WReTeSe3 (Pmn21)

This crystal was derived from WMoSSe3 (Pmn21; itself made from WSe2 by substitution) by replacing Mo by Re, then replacing S by Te.

How was it computed?
The geometry is from r2SCAN+rVV10 (our DFT code, 500 eV cutoff) under symmetry constraints. Single-point runs followed with the hybrid HSE06 (our DFT code). Values from rVV10 (our DFT code) follow a separate relaxation.

Computing times, on virtual CPUs of a shared AMD EPYC server
Method | k-points | One run
r2SCAN+rVV10 (our DFT code) | 9×5×2 | 60 s on 2 CPUs
rVV10 (our DFT code) | 9×5×2 | 75 s on 1 CPU
SCAN (VASP) | 9×5×2 | not given
HSE06 (our DFT code) | 9×5×2 | 3.8 min on 6 CPUs
HISS (our DFT code) | 9×5×2 | 3.9 min on 6 CPUs
One run is the wall time to compute the 12-atom cell from scratch, at fixed geometry with those k-points, plus any analysis of its bands, orbitals and charges, which differs between methods.

A machine-learned potential finds that this structure, once disturbed, distorts and gains at least 13 meV per atom. HSE06 tends to make a metal's bands too wide and its moments too large, so a GGA is often nearer to measurement. The density of states is a broadened average over interpolated bands, and can be 20% or more from the value at the Fermi level itself.

Where are the atoms?
data_WReTeSe3
_symmetry_space_group_name_H-M 'Pmn21'
_symmetry_Int_Tables_number 31
_cell_length_a 3.343
_cell_length_b 5.767
_cell_length_c 13.613
_cell_angle_alpha 90
_cell_angle_beta 90
_cell_angle_gamma 90
loop_
_atom_site_label
_atom_site_fract_x
_atom_site_fract_y
_atom_site_fract_z
Te1 0 0.091 0.1083
Se1 0 0.0914 0.3785
Se2 0 0.4109 0.8682
Se3 0 0.4083 0.6387
Re1 0 0.4013 0.2526
W1 0 0.0534 0.7537

What does the calculation predict?
Method | Formation energy (eV/atom) | Volume per atom (Å³) | Bulk modulus (GPa) | Density of states within 0.4 eV of E_F (states/eV per atom)
r2SCAN+rVV10 | −0.245 | 21.87 | n/a | 0.39
HSE06 | n/a | n/a | n/a | 0.32
rVV10 | −0.126 | 22.64 | 44 | 0.41

It has no band gap in r2SCAN+rVV10, and the states at the Fermi level are mainly Re d and W d. It has none in HSE06 or HISS either.

What is known of its stability?
At 0 K, r2SCAN+rVV10 finds no imaginary vibration at the zone centre.